Relaxed structures: TiTaAl6

In TiTaAl6, every Ti atom was replaced by V, Cu or Nb. Each began in the structure of TiTaAl6, and the atoms and the lattice relaxed within its symmetry.

TiTaAl6 (P4/mmm), relaxed in MS-PBEl (VASP):
{"group": "P4/mmm", "cell": {"a": 3.845, "c": 8.593}, "sites": [["Al", "1b", 0, 0, 0.5], ["Al", "1c", 0.5, 0.5, 0], ["Al", "4i", 0, 0.5, 0.2497], ["Ta", "1d", 0.5, 0.5, 0.5], ["Ti", "1a", 0, 0, 0]]}

VTaAl6 (P4/mmm), relaxed in MS-PBEl (VASP):
{"group": "P4/mmm", "cell": {"a": 3.811, "c": 8.417}, "sites": [["Al", "1b", 0, 0, 0.5], ["Al", "1c", 0.5, 0.5, 0], ["Al", "4i", 0, 0.5, 0.2448], ["Ta", "1d", 0.5, 0.5, 0.5], ["V", "1a", 0, 0, 0]]}

CuTaAl6 (P4/mmm), relaxed in MS-PBEl (VASP):
{"group": "P4/mmm", "cell": {"a": 3.905, "c": 8.119}, "sites": [["Al", "1b", 0, 0, 0.5], ["Al", "1c", 0.5, 0.5, 0], ["Al", "4i", 0, 0.5, 0.2435], ["Cu", "1a", 0, 0, 0], ["Ta", "1d", 0.5, 0.5, 0.5]]}

NbTaAl6 (P4/mmm), relaxed in MS-PBEl (VASP):
{"group": "P4/mmm", "cell": {"a": 3.848, "c": 8.574}, "sites": [["Al", "1b", 0, 0, 0.5], ["Al", "1c", 0.5, 0.5, 0], ["Al", "4i", 0, 0.5, 0.251], ["Nb", "1a", 0, 0, 0], ["Ta", "1d", 0.5, 0.5, 0.5]]}

CuTaAl6 (P4/mmm), held on the lattice of TiTaAl6, relaxed in r2SCAN (our DFT code):
{"group": "P4/mmm", "cell": {"a": 3.826, "c": 8.553}, "sites": [["Al", "1b", 0, 0, 0.5], ["Al", "1c", 0.5, 0.5, 0], ["Al", "4i", 0, 0.5, 0.2442], ["Cu", "1a", 0, 0, 0], ["Ta", "1d", 0.5, 0.5, 0.5]]}

CuTaAl6 (P4/mmm), held on the lattice of TiTaAl6, relaxed in PBEsol (our DFT code):
{"group": "P4/mmm", "cell": {"a": 3.819, "c": 8.545}, "sites": [["Al", "1b", 0, 0, 0.5], ["Al", "1c", 0.5, 0.5, 0], ["Al", "4i", 0, 0.5, 0.2448], ["Cu", "1a", 0, 0, 0], ["Ta", "1d", 0.5, 0.5, 0.5]]}

CuTaAl6 (P4/mmm), held on the lattice of TiTaAl6, relaxed in MS-PBEl (VASP):
{"group": "P4/mmm", "cell": {"a": 3.845, "c": 8.593}, "sites": [["Al", "1b", 0, 0, 0.5], ["Al", "1c", 0.5, 0.5, 0], ["Al", "4i", 0, 0.5, 0.246], ["Cu", "1a", 0, 0, 0], ["Ta", "1d", 0.5, 0.5, 0.5]]}
